Relaxed structures: HgZnTe2

Films of HgZnTe2 with (110) faces were cut to different thicknesses. Each has the bulk's composition, and bare surfaces. The in-plane lattice was held at the bulk's, and all atoms relaxed.

HgZnTe2 (I-42d), relaxed in HSE06:
{"group": "I-42d", "cell": {"a": 6.358, "c": 12.65}, "sites": [["Hg", "4a", 0, 0, 0], ["Te", "8d", 0.2273, 0.25, 0.625], ["Zn", "4b", 0, 0, 0.5]]}

HgZnTe2 (I-42d), relaxed in r2SCAN+rVV10:
{"group": "I-42d", "cell": {"a": 6.312, "c": 12.513}, "sites": [["Hg", "4a", 0, 0, 0], ["Te", "8d", 0.2243, 0.25, 0.625], ["Zn", "4b", 0, 0, 0.5]]}

The (110) surface of HgZnTe2 (I-42d), 6.7 Å film, relaxed in HSE06:
12
Lattice="7.7659 -0.027 0 -2.5472 7.3364 0 0 0 17.6762" pbc="T T F"
Te 0.003 2.627 6.328
Te 2.674 6.528 6.523
Zn 7.585 0.123 7.09
Hg 2.384 3.833 7.064
Te -1.046 6.351 8.723
Hg -0.995 3.469 8.838
Zn 1.519 7.192 8.838
Te 4.029 2.555 8.953
Hg 7.524 0.128 10.613
Zn 2.409 3.777 10.586
Te 2.522 6.315 11.154
Te 0.126 2.798 11.348

The (110) surface of HgZnTe2 (I-42d), 6.7 Å film, relaxed in PBEsol:
12
Lattice="7.6735 -0.0121 0 -2.503 7.2538 0 0 0 17.6762" pbc="T T F"
Te 0.002 2.596 6.33
Te 2.648 6.48 6.54
Zn 7.485 0.148 7.133
Hg 2.356 3.802 7.117
Te -1 6.274 8.706
Hg -0.956 3.416 8.838
Zn 1.527 7.11 8.838
Te 4 2.518 8.97
Zn 2.372 3.747 10.543
Hg 7.427 0.146 10.56
Te 2.487 6.254 11.136
Te 0.13 2.776 11.346

The (110) surface of HgZnTe2 (I-42d), 6.7 Å film, relaxed in r2SCAN:
12
Lattice="7.7325 -0.0013 0 -2.512 7.3131 0 0 0 17.6762" pbc="T T F"
Te 0.016 2.614 6.306
Te 2.682 6.545 6.531
Zn 7.543 0.162 7.103
Hg 2.385 3.846 7.093
Te -1.011 6.33 8.691
Hg -0.94 3.431 8.838
Zn 1.53 7.187 8.838
Te 4.028 2.555 8.985
Hg 7.479 0.15 10.583
Zn 2.395 3.782 10.573
Te 2.511 6.306 11.146
Te 0.143 2.792 11.37

The (110) surface of HgZnTe2 (I-42d), 6.7 Å film, relaxed in r2SCAN+rVV10:
12
Lattice="7.6843 -0.0011 0 -2.4961 7.2675 0 0 0 17.6762" pbc="T T F"
Te 0.017 2.609 6.302
Te 2.652 6.511 6.53
Zn 7.492 0.165 7.101
Hg 2.379 3.823 7.118
Te -1.004 6.282 8.679
Hg -0.91 3.392 8.838
Zn 1.52 7.143 8.838
Te 4.011 2.542 8.997
Hg 7.435 0.14 10.558
Zn 2.375 3.762 10.575
Te 2.485 6.277 11.146
Te 0.132 2.77 11.374

The (110) surface of HgZnTe2 (I-42d), 8.9 Å film, relaxed in HSE06:
16
Lattice="7.7659 -0.027 0 -2.5472 7.3364 0 0 0 19.9034" pbc="T T F"
Te 0.017 2.602 6.263
Te 2.69 6.511 6.459
Hg 2.339 3.846 7.136
Zn 7.545 0.153 7.195
Hg -1.18 3.572 8.592
Zn 1.454 7.25 8.667
Te -1.095 6.407 8.84
Te 3.949 2.577 9.02
Te 2.676 6.245 10.884
Te 0.178 2.739 11.063
Zn 2.728 3.582 11.237
Hg -2.454 7.241 11.311
Zn 6.271 3.821 12.708
Hg 3.612 0.178 12.768
Te 3.963 2.843 13.444
Te -1.257 6.271 13.64

The (110) surface of HgZnTe2 (I-42d), 8.9 Å film, relaxed in PBEsol:
16
Lattice="7.6735 -0.0121 0 -2.503 7.2538 0 0 0 19.9034" pbc="T T F"
Te 0.009 2.57 6.278
Te 2.668 6.465 6.485
Zn 7.447 0.179 7.243
Hg 2.302 3.819 7.184
Hg -1.144 3.514 8.626
Zn 1.46 7.173 8.682
Te -1.056 6.335 8.846
Te 3.908 2.546 9.046
Te 2.657 6.173 10.857
Te 0.196 2.708 11.057
Zn 2.711 3.547 11.222
Hg -2.395 7.141 11.277
Hg 3.553 0.192 12.72
Zn 6.195 3.806 12.66
Te 3.919 2.838 13.419
Te -1.242 6.197 13.625

The (110) surface of HgZnTe2 (I-42d), 8.9 Å film, relaxed in r2SCAN:
16
Lattice="7.7325 -0.0013 0 -2.512 7.3131 0 0 0 19.9034" pbc="T T F"
Te 0.024 2.586 6.246
Te 2.701 6.524 6.461
Zn 7.503 0.19 7.207
Hg 2.331 3.856 7.157
Hg -1.152 3.547 8.597
Zn 1.474 7.238 8.667
Te -1.061 6.394 8.823
Te 3.94 2.569 9.042
Te 2.684 6.226 10.862
Te 0.195 2.738 11.08
Zn 2.73 3.581 11.237
Hg -2.408 7.203 11.307
Hg 3.587 0.2 12.747
Zn 6.247 3.847 12.696
Te 3.957 2.867 13.443
Te -1.232 6.243 13.658

The (110) surface of HgZnTe2 (I-42d), 8.9 Å film, relaxed in r2SCAN+rVV10:
16
Lattice="7.6843 -0.0011 0 -2.4961 7.2675 0 0 0 19.9034" pbc="T T F"
Te 0.022 2.579 6.25
Te 2.676 6.484 6.458
Zn 7.448 0.196 7.219
Hg 2.319 3.832 7.189
Hg -1.133 3.517 8.607
Zn 1.466 7.19 8.663
Te -1.056 6.353 8.828
Te 3.921 2.55 9.06
Te 2.673 6.184 10.843
Te 0.192 2.72 11.075
Zn 2.714 3.556 11.241
Hg -2.381 7.151 11.296
Hg 3.567 0.198 12.714
Zn 6.2 3.83 12.685
Te 3.924 2.85 13.445
Te -1.226 6.213 13.654

The (110) surface of HgZnTe2 (I-42d), 11.1 Å film, relaxed in HSE06:
20
Lattice="7.7659 -0.027 0 -2.5472 7.3364 0 0 0 22.1305" pbc="T T F"
Te -0.042 2.646 6.283
Te 2.65 6.546 6.49
Zn 7.525 0.177 7.146
Hg 2.304 3.869 7.082
Hg -1.149 3.542 8.708
Te -1.093 6.403 8.744
Zn 1.453 7.26 8.741
Te 3.939 2.59 8.94
Te 2.629 6.276 10.969
Zn 2.691 3.596 11.065
Hg -2.472 7.283 11.065
Te 0.136 2.785 11.161
Te 4.048 2.743 13.19
Zn -1.176 3.578 13.39
Te -1.192 6.264 13.386
Hg 1.496 7.246 13.423
Zn 7.495 0.135 14.984
Hg 2.308 3.873 15.048
Te -0.112 2.678 15.641
Te 2.702 6.49 15.847

The (110) surface of HgZnTe2 (I-42d), 11.1 Å film, relaxed in PBEsol:
20
Lattice="7.6735 -0.0121 0 -2.503 7.2538 0 0 0 22.1305" pbc="T T F"
Te -0.052 2.612 6.305
Te 2.629 6.499 6.532
Hg 2.266 3.839 7.14
Zn 7.429 0.202 7.211
Hg -1.118 3.493 8.735
Te -1.052 6.332 8.763
Zn 1.456 7.182 8.768
Te 3.898 2.558 8.973
Te 2.608 6.204 10.96
Zn 2.669 3.561 11.065
Hg -2.425 7.198 11.065
Te 0.15 2.76 11.17
Te 4.017 2.724 13.157
Zn -1.149 3.533 13.363
Te -1.16 6.181 13.367
Hg 1.504 7.165 13.395
Zn 7.392 0.15 14.92
Hg 2.275 3.852 14.991
Te -0.123 2.645 15.599
Te 2.683 6.443 15.826

The (110) surface of HgZnTe2 (I-42d), 11.1 Å film, relaxed in r2SCAN:
20
Lattice="7.7325 -0.0013 0 -2.512 7.3131 0 0 0 22.1305" pbc="T T F"
Te -0.041 2.63 6.265
Te 2.661 6.561 6.496
Hg 2.291 3.881 7.098
Zn 7.484 0.215 7.164
Hg -1.114 3.51 8.716
Te -1.059 6.387 8.729
Zn 1.466 7.252 8.74
Te 3.929 2.587 8.955
Te 2.636 6.258 10.948
Zn 2.696 3.594 11.065
Hg -2.431 7.255 11.065
Te 0.158 2.787 11.183
Te 4.049 2.756 13.175
Zn -1.162 3.571 13.391
Te -1.164 6.24 13.402
Hg 1.539 7.226 13.414
Zn 7.448 0.163 14.967
Hg 2.294 3.885 15.032
Te -0.12 2.664 15.634
Te 2.719 6.497 15.866

The (110) surface of HgZnTe2 (I-42d), 11.1 Å film, relaxed in r2SCAN+rVV10:
20
Lattice="7.6843 -0.0011 0 -2.4961 7.2675 0 0 0 22.1305" pbc="T T F"
Te -0.048 2.625 6.276
Te 2.634 6.523 6.502
Hg 2.278 3.856 7.131
Zn 7.43 0.219 7.181
Hg -1.091 3.481 8.735
Te -1.055 6.345 8.738
Zn 1.455 7.204 8.745
Te 3.912 2.569 8.97
Te 2.621 6.217 10.941
Zn 2.683 3.57 11.065
Hg -2.41 7.206 11.065
Te 0.159 2.769 11.19
Te 4.029 2.733 13.161
Zn -1.153 3.551 13.386
Te -1.156 6.205 13.392
Hg 1.542 7.168 13.395
Zn 7.393 0.168 14.95
Hg 2.28 3.86 15
Te -0.126 2.657 15.629
Te 2.69 6.459 15.855

The (110) surface of HgZnTe2 (I-42d), 13.4 Å film, relaxed in HSE06:
24
Lattice="7.7659 -0.027 0 -2.5472 7.3364 0 0 0 24.3577" pbc="T T F"
Te -0.03 2.643 6.252
Te 2.644 6.539 6.464
Zn 7.508 0.185 7.15
Hg 2.305 3.867 7.107
Hg -1.186 3.577 8.626
Zn 1.424 7.269 8.69
Te -1.121 6.424 8.771
Te 3.929 2.594 8.978
Te 2.629 6.27 10.9
Te 0.13 2.793 11.082
Zn 2.679 3.601 11.134
Hg -2.488 7.298 11.146
Zn -1.204 3.615 13.224
Hg 1.394 7.284 13.212
Te 4.013 2.78 13.276
Te -1.254 6.284 13.458
Te 0.046 2.608 15.379
Te 2.762 6.41 15.586
Hg 2.697 3.564 15.732
Zn -2.459 7.283 15.668
Zn 3.625 0.198 17.208
Hg 6.187 3.853 17.251
Te -1.239 6.552 17.894
Te 3.853 2.629 18.106

The (110) surface of HgZnTe2 (I-42d), 13.4 Å film, relaxed in PBEsol:
24
Lattice="7.6735 -0.0121 0 -2.503 7.2538 0 0 0 24.3577" pbc="T T F"
Te -0.033 2.609 6.282
Te 2.623 6.49 6.515
Zn 7.411 0.211 7.222
Hg 2.271 3.835 7.181
Hg -1.154 3.53 8.66
Zn 1.425 7.191 8.725
Te -1.085 6.355 8.804
Te 3.892 2.561 9.031
Te 2.603 6.199 10.9
Te 0.142 2.77 11.096
Zn 2.656 3.569 11.147
Hg -2.449 7.213 11.153
Zn -1.181 3.575 13.21
Hg 1.388 7.207 13.205
Te 3.979 2.764 13.261
Te -1.234 6.205 13.457
Te 0.055 2.567 15.327
Te 2.752 6.349 15.554
Zn -2.412 7.197 15.633
Hg 2.683 3.523 15.697
Zn 3.574 0.217 17.136
Hg 6.108 3.829 17.176
Te -1.214 6.496 17.843
Te 3.804 2.603 18.075

The (110) surface of HgZnTe2 (I-42d), 13.4 Å film, relaxed in r2SCAN:
24
Lattice="7.7325 -0.0013 0 -2.512 7.3131 0 0 0 24.3577" pbc="T T F"
Te -0.021 2.625 6.227
Te 2.655 6.551 6.471
Hg 2.297 3.874 7.129
Zn 7.466 0.224 7.164
Hg -1.159 3.557 8.616
Zn 1.44 7.257 8.692
Te -1.09 6.413 8.759
Te 3.922 2.587 9.002
Te 2.634 6.252 10.884
Te 0.147 2.798 11.088
Zn 2.681 3.601 11.138
Hg -2.453 7.275 11.152
Zn -1.185 3.602 13.22
Hg 1.413 7.274 13.206
Te 4.014 2.797 13.269
Te -1.232 6.252 13.473
Te 0.055 2.588 15.355
Te 2.776 6.413 15.599
Hg 2.707 3.556 15.742
Zn -2.426 7.258 15.666
Zn 3.6 0.224 17.194
Hg 6.163 3.873 17.229
Te -1.211 6.551 17.887
Te 3.845 2.625 18.131

The (110) surface of HgZnTe2 (I-42d), 13.4 Å film, relaxed in r2SCAN+rVV10:
24
Lattice="7.6843 -0.0011 0 -2.4961 7.2675 0 0 0 24.3577" pbc="T T F"
Te -0.021 2.616 6.24
Te 2.629 6.512 6.485
Zn 7.412 0.229 7.192
Hg 2.285 3.848 7.175
Hg -1.142 3.533 8.628
Zn 1.428 7.208 8.703
Te -1.089 6.374 8.783
Te 3.905 2.568 9.032
Te 2.617 6.211 10.883
Te 0.148 2.78 11.089
Zn 2.666 3.579 11.152
Hg -2.437 7.226 11.166
Zn -1.176 3.58 13.206
Hg 1.405 7.226 13.191
Te 3.991 2.779 13.269
Te -1.225 6.212 13.475
Te 0.063 2.569 15.325
Te 2.754 6.373 15.574
Hg 2.7 3.532 15.73
Zn -2.414 7.209 15.655
Zn 3.57 0.229 17.166
Hg 6.127 3.848 17.183
Te -1.213 6.512 17.873
Te 3.821 2.616 18.118
